Relaxed structures: Cd2GeAs4

In Cd2GeAs4, one Cd atom in 8 was replaced by Li, V or Pd. All runs used one cell of 28 atoms, in which the atoms and the lattice relaxed.

Cd2GeAs4 (Pnma), relaxed in r2SCAN+D3(BJ):
{"group": "Pnma", "cell": {"a": 7.217, "b": 7.428, "c": 12.667}, "sites": [["As", "4c", 0.0943, 0.25, 0.9607], ["As", "4c", 0.1137, 0.25, 0.4219], ["As", "8d", 0.0448, 0.512, 0.6751], ["Cd", "8d", 0.093, 0.0236, 0.1296], ["Ge", "4c", 0.0797, 0.75, 0.4178]]}

Cd2GeAs4 (Pnma), relaxed in r2SCANh:
{"group": "Pnma", "cell": {"a": 7.28, "b": 7.452, "c": 12.704}, "sites": [["As", "4c", 0.095, 0.25, 0.9629], ["As", "4c", 0.1095, 0.25, 0.4217], ["As", "8d", 0.0437, 0.5103, 0.6747], ["Cd", "8d", 0.0951, 0.0195, 0.1299], ["Ge", "4c", 0.0818, 0.75, 0.4186]]}

Li substituting for Cd in Cd2GeAs4 (Pnma), 1 in 8, relaxed in r2SCAN:
28
Lattice="7.2264 0.0361 0.0078 0.0368 7.4476 -0.0297 0.0141 -0.0501 12.7276" pbc="T T T"
As 6.561 5.619 0.467
As 4.437 1.862 1.031
Ge 4.206 5.635 1.01
Li 0.631 0.129 1.547
Cd 0.691 3.559 1.675
As 3.205 0.115 2.216
As 3.333 3.682 2.217
As 7.014 0.065 4.04
As 6.962 3.651 4.166
Cd 4.382 0.098 4.613
Cd 4.319 3.584 4.689
As 0.834 1.795 5.348
Ge 0.618 5.59 5.321
As 2.977 5.601 5.916
As 4.306 1.823 6.766
Ge 6.65 1.87 7.395
As 6.439 5.618 7.369
Cd 2.942 3.829 7.998
Cd 2.974 7.305 8.024
As 0.313 3.782 8.58
As 0.338 7.359 8.603
As 3.96 3.765 10.471
As 3.992 7.343 10.489
Cd 6.584 3.854 11.107
Cd 6.627 7.294 11.137
Ge 3.052 1.845 11.704
As 2.826 5.556 11.68
As 0.71 1.841 12.303

Li substituting for Cd in Cd2GeAs4 (Pnma), 1 in 8, relaxed in PBEsol:
28
Lattice="7.0851 0.051 0.0053 0.0517 7.4109 -0.0455 0.0096 -0.0771 12.6427" pbc="T T T"
As 6.47 5.601 0.522
As 4.423 1.847 1.013
Ge 4.1 5.619 1.017
Li 0.544 0.226 1.5
Cd 0.658 3.466 1.667
As 3.081 0.168 2.193
As 3.263 3.637 2.201
As 6.879 0.089 3.983
As 6.823 3.587 4.139
Cd 4.275 0.151 4.554
Cd 4.214 3.502 4.657
As 0.89 1.75 5.333
Ge 0.603 5.546 5.251
As 2.971 5.58 5.823
As 4.18 1.786 6.746
As 6.258 5.605 7.282
Ge 6.535 1.856 7.359
Cd 2.918 3.853 7.921
Cd 2.96 7.191 7.973
As 0.318 3.79 8.509
As 0.354 7.277 8.547
As 3.903 3.76 10.379
As 3.959 7.248 10.411
Cd 6.489 3.912 11.016
Cd 6.566 7.177 11.073
Ge 3.028 1.818 11.607
As 2.716 5.511 11.601
As 0.671 1.833 12.158

Li substituting for Cd in Cd2GeAs4 (Pnma), 1 in 8, relaxed in r2SCAN+D3(BJ):
28
Lattice="7.1389 0.0382 0.0078 0.0388 7.4028 -0.036 0.0141 -0.0608 12.6575" pbc="T T T"
As 6.487 5.597 0.504
As 4.409 1.848 1.027
Ge 4.135 5.606 1.013
Li 0.594 0.169 1.526
Cd 0.662 3.505 1.663
As 3.135 0.133 2.202
As 3.284 3.65 2.204
As 6.93 0.07 4
As 6.871 3.609 4.141
Cd 4.314 0.112 4.577
Cd 4.245 3.53 4.662
As 0.852 1.772 5.318
Ge 0.599 5.55 5.272
As 2.947 5.566 5.857
As 4.251 1.8 6.744
As 6.337 5.584 7.319
Ge 6.585 1.853 7.363
Cd 2.929 3.821 7.946
Cd 2.96 7.23 7.976
As 0.316 3.768 8.53
As 0.341 7.297 8.555
As 3.925 3.747 10.407
As 3.961 7.276 10.426
Cd 6.528 3.859 11.05
Cd 6.576 7.21 11.081
Ge 3.038 1.826 11.63
As 2.768 5.515 11.612
As 0.704 1.821 12.21

V substituting for Cd in Cd2GeAs4 (Pnma), 1 in 8, spin-polarized, relaxed in r2SCAN:
28
Lattice="7.1168 0.1343 -0.0392 0.1409 7.4729 -0.0385 -0.0659 -0.0673 12.7215" pbc="T T T"
As 6.574 5.793 0.581
Ge 4.165 5.681 1.011
As 4.416 1.754 1.064
V 0.27 0.44 1.489
Cd 0.767 3.58 1.725
As 2.897 0.136 2.143
As 3.391 3.678 2.191
As 6.76 0.165 3.952
As 6.867 3.728 4.132
Cd 4.122 0.196 4.557
Cd 4.264 3.602 4.702
As 0.819 1.735 5.329
Ge 0.632 5.6 5.271
As 2.984 5.658 5.825
As 4.216 1.854 6.779
Ge 6.558 1.957 7.349
As 6.373 5.781 7.297
Cd 2.941 3.889 7.951
Cd 3.07 7.3 7.972
As 0.34 3.814 8.528
As 0.458 7.369 8.593
As 3.946 3.797 10.458
As 4.042 7.339 10.458
Cd 6.545 4.071 11.031
Cd 6.682 7.309 11.079
As 2.798 5.595 11.64
Ge 3.083 1.845 11.67
As 0.706 1.893 12.237

V substituting for Cd in Cd2GeAs4 (Pnma), 1 in 8, spin-polarized, relaxed in PBEsol:
28
Lattice="6.9082 0.2181 -0.0446 0.2257 7.4351 -0.0193 -0.0754 -0.0351 12.6587" pbc="T T T"
As 6.497 5.84 0.703
As 4.399 1.663 1.065
Ge 4.069 5.665 1.05
V 0.119 0.501 1.398
Cd 0.763 3.431 1.78
As 2.676 0.183 2.101
As 3.365 3.605 2.176
As 6.52 0.355 3.838
As 6.697 3.82 4.148
Cd 3.908 0.352 4.489
Cd 4.127 3.579 4.685
Ge 0.639 5.656 5.225
As 0.883 1.728 5.3
As 3.002 5.713 5.753
As 4.064 1.897 6.781
Ge 6.413 2.076 7.324
As 6.171 5.958 7.267
Cd 2.91 3.991 7.905
Cd 3.149 7.23 7.96
As 0.349 3.891 8.484
As 0.573 7.358 8.604
As 3.883 3.862 10.405
As 4.07 7.302 10.43
Cd 6.436 4.253 11
Cd 6.682 7.303 11.089
Ge 3.073 1.877 11.603
As 2.707 5.639 11.598
As 0.675 1.923 12.165

V substituting for Cd in Cd2GeAs4 (Pnma), 1 in 8, spin-polarized, relaxed in r2SCAN+D3(BJ):
28
Lattice="7.0205 0.1545 -0.0394 0.1611 7.4274 -0.0422 -0.0658 -0.0737 12.6647" pbc="T T T"
As 6.506 5.783 0.607
Ge 4.108 5.645 1.013
As 4.39 1.717 1.062
V 0.2 0.482 1.465
Cd 0.762 3.542 1.721
As 2.818 0.143 2.127
As 3.368 3.638 2.179
As 6.653 0.202 3.922
As 6.782 3.718 4.114
Cd 4.033 0.228 4.528
Cd 4.198 3.56 4.682
Ge 0.623 5.574 5.232
As 0.838 1.717 5.305
As 2.966 5.632 5.774
As 4.157 1.848 6.767
Ge 6.489 1.971 7.324
As 6.276 5.787 7.26
Cd 2.927 3.897 7.914
Cd 3.081 7.233 7.933
As 0.346 3.811 8.486
As 0.488 7.322 8.557
As 3.915 3.773 10.409
As 4.027 7.269 10.408
Cd 6.491 4.103 10.983
Cd 6.653 7.259 11.037
Ge 3.071 1.823 11.61
As 2.752 5.554 11.584
As 0.701 1.888 12.163

V substituting for Cd in Cd2GeAs4 (Pnma), 1 in 8, spin-polarized, relaxed in r2SCANh:
28
Lattice="7.1366 0.1155 -0.0346 0.122 7.4458 -0.0466 -0.0575 -0.0809 12.697" pbc="T T T"
As 6.565 5.756 0.543
Ge 4.175 5.661 1.001
As 4.405 1.773 1.053
V 0.308 0.422 1.516
Cd 0.767 3.607 1.698
As 2.948 0.135 2.152
As 3.384 3.677 2.186
As 6.786 0.114 3.981
As 6.884 3.674 4.113
Cd 4.151 0.163 4.566
Cd 4.281 3.58 4.689
As 0.809 1.716 5.324
Ge 0.631 5.548 5.261
As 2.976 5.611 5.82
As 4.235 1.833 6.765
Ge 6.571 1.917 7.337
As 6.393 5.711 7.278
Cd 2.94 3.85 7.939
Cd 3.05 7.27 7.949
As 0.338 3.779 8.511
As 0.438 7.327 8.558
As 3.945 3.766 10.438
As 4.029 7.302 10.43
Cd 6.545 4 11.002
Cd 6.667 7.276 11.037
Ge 3.076 1.825 11.645
As 2.809 5.559 11.621
As 0.713 1.872 12.209

V substituting for Cd in Cd2GeAs4 (Pnma), 1 in 8, spin-polarized, relaxed in HSE06:
28
Lattice="7.1604 0.1216 -0.0341 0.1285 7.4689 -0.0468 -0.0568 -0.0814 12.7306" pbc="T T T"
As 6.592 5.78 0.535
Ge 4.199 5.686 1
As 4.425 1.781 1.053
V 0.318 0.419 1.52
Cd 0.779 3.626 1.706
As 2.967 0.145 2.156
As 3.405 3.692 2.188
As 6.815 0.116 3.995
As 6.919 3.683 4.13
Cd 4.173 0.16 4.575
Cd 4.308 3.605 4.698
As 0.816 1.712 5.342
Ge 0.647 5.561 5.28
As 2.998 5.631 5.846
As 4.244 1.84 6.773
Ge 6.588 1.926 7.349
As 6.418 5.735 7.288
Cd 2.945 3.855 7.963
Cd 3.061 7.303 7.976
As 0.332 3.791 8.526
As 0.44 7.345 8.575
As 3.949 3.788 10.472
As 4.043 7.328 10.465
Cd 6.558 4.007 11.028
Cd 6.689 7.313 11.063
Ge 3.084 1.836 11.685
As 2.82 5.587 11.661
As 0.716 1.881 12.248

Pd substituting for Cd in Cd2GeAs4 (Pnma), 1 in 8, relaxed in r2SCAN:
28
Lattice="7.233 0.0618 0.0449 0.0643 7.3955 -0.0418 0.081 -0.0724 12.6556" pbc="T T T"
As 6.545 5.814 0.647
As 4.425 1.991 1.046
Ge 4.119 5.755 1.055
Pd 0.701 0.21 1.64
Cd 0.659 3.516 1.628
As 3.276 3.784 2.225
As 3.099 0.333 2.265
As 7.117 7.345 3.931
As 6.99 3.549 4.151
Cd 4.366 0.142 4.611
Cd 4.369 3.509 4.658
As 0.908 1.67 5.242
Ge 0.697 5.425 5.26
As 3.053 5.53 5.819
As 4.413 1.778 6.786
Ge 6.763 1.768 7.353
As 6.538 5.496 7.352
Cd 3.076 7.205 7.942
Cd 3.063 3.812 7.951
As 0.44 3.639 8.529
As 0.457 7.199 8.52
As 4.06 7.324 10.412
As 4.057 3.817 10.453
Cd 6.665 7.169 11.02
Cd 6.671 3.863 11.133
Ge 3.156 1.879 11.647
As 2.861 5.592 11.633
As 0.814 1.669 12.27

Pd substituting for Cd in Cd2GeAs4 (Pnma), 1 in 8, relaxed in PBEsol:
28
Lattice="7.0574 0.0943 0.0153 0.0962 7.3761 -0.0199 0.0269 -0.0343 12.6022" pbc="T T T"
As 6.516 5.761 0.701
As 4.419 1.889 1.048
Ge 4.077 5.69 1.056
Pd 0.564 0.375 1.592
Cd 0.632 3.343 1.67
As 2.965 0.281 2.203
As 3.234 3.692 2.194
As 6.825 0.115 3.894
As 6.809 3.609 4.14
Cd 4.182 0.249 4.555
Cd 4.21 3.494 4.631
Ge 0.644 5.507 5.223
As 0.923 1.709 5.264
As 3.006 5.574 5.781
As 4.226 1.825 6.767
Ge 6.582 1.863 7.329
As 6.283 5.61 7.277
Cd 2.966 3.89 7.924
Cd 3.04 7.175 7.933
As 0.385 3.745 8.496
As 0.449 7.205 8.523
As 3.96 3.86 10.394
As 3.986 7.29 10.386
Cd 6.573 7.117 11.012
Cd 6.538 4.004 11.077
Ge 3.093 1.9 11.582
As 2.723 5.593 11.597
As 0.717 1.74 12.116

Pd substituting for Cd in Cd2GeAs4 (Pnma), 1 in 8, relaxed in r2SCAN+D3(BJ):
28
Lattice="7.1558 0.0664 0.047 0.0687 7.3506 -0.0429 0.0842 -0.0742 12.5918" pbc="T T T"
As 6.472 5.779 0.661
As 4.405 1.989 1.039
Ge 4.061 5.726 1.059
Pd 0.683 0.224 1.626
Cd 0.631 3.486 1.613
As 3.231 3.759 2.215
As 3.066 0.351 2.257
As 7.042 7.31 3.908
As 6.912 3.518 4.131
Cd 4.314 0.155 4.591
Cd 4.307 3.46 4.633
As 0.923 1.655 5.217
Ge 0.68 5.388 5.226
As 3.028 5.497 5.769
As 4.368 1.766 6.772
Ge 6.709 1.76 7.327
As 6.45 5.467 7.318
Cd 3.051 3.811 7.912
Cd 3.068 7.14 7.902
As 0.446 3.624 8.49
As 0.466 7.143 8.48
As 4.028 3.807 10.399
As 4.035 7.27 10.359
Cd 6.622 7.113 10.972
Cd 6.624 3.862 11.083
Ge 3.143 1.87 11.58
As 2.813 5.561 11.575
As 0.81 1.661 12.188

Pd substituting for Cd in Cd2GeAs4 (Pnma), 1 in 8, relaxed in r2SCANh:
28
Lattice="7.2302 0.061 0.0483 0.0636 7.3684 -0.0468 0.0871 -0.081 12.6248" pbc="T T T"
As 6.523 5.8 0.635
As 4.41 1.991 1.043
Ge 4.111 5.741 1.054
Pd 0.711 0.181 1.638
Cd 0.659 3.542 1.613
As 3.272 3.778 2.222
As 3.1 0.34 2.269
As 7.119 7.296 3.922
As 6.993 3.528 4.137
Cd 4.371 0.125 4.602
Cd 4.378 3.498 4.645
As 0.905 1.652 5.22
Ge 0.702 5.39 5.247
As 3.05 5.501 5.809
As 4.425 1.764 6.765
Ge 6.767 1.752 7.33
As 6.548 5.468 7.336
Cd 3.068 3.786 7.934
Cd 3.079 7.181 7.922
As 0.446 3.615 8.501
As 0.464 7.169 8.492
As 4.055 3.795 10.432
As 4.062 7.293 10.386
Cd 6.663 7.155 10.985
Cd 6.666 3.817 11.099
Ge 3.154 1.865 11.623
As 2.871 5.569 11.606
As 0.825 1.651 12.256

Pd substituting for Cd in Cd2GeAs4 (Pnma), 1 in 8, relaxed in HSE06:
28
Lattice="7.2516 0.0599 0.0521 0.0626 7.3899 -0.0479 0.0938 -0.0828 12.6563" pbc="T T T"
As 6.543 5.831 0.629
As 4.421 1.995 1.043
Ge 4.128 5.764 1.06
Pd 0.717 0.174 1.647
Cd 0.667 3.576 1.613
As 3.287 3.788 2.225
As 3.11 0.348 2.278
As 7.147 7.309 3.938
As 7.023 3.531 4.15
Cd 4.393 0.121 4.613
Cd 4.401 3.513 4.656
As 0.914 1.65 5.229
Ge 0.715 5.399 5.263
As 3.069 5.515 5.83
As 4.438 1.768 6.779
Ge 6.789 1.755 7.342
As 6.571 5.479 7.35
Cd 3.09 7.205 7.945
Cd 3.08 3.791 7.959
As 0.449 3.624 8.517
As 0.465 7.187 8.502
As 4.069 7.311 10.418
As 4.063 3.807 10.47
Cd 6.677 7.183 11.001
Cd 6.682 3.808 11.127
As 2.881 5.585 11.648
Ge 3.159 1.867 11.661
As 0.828 1.645 12.306
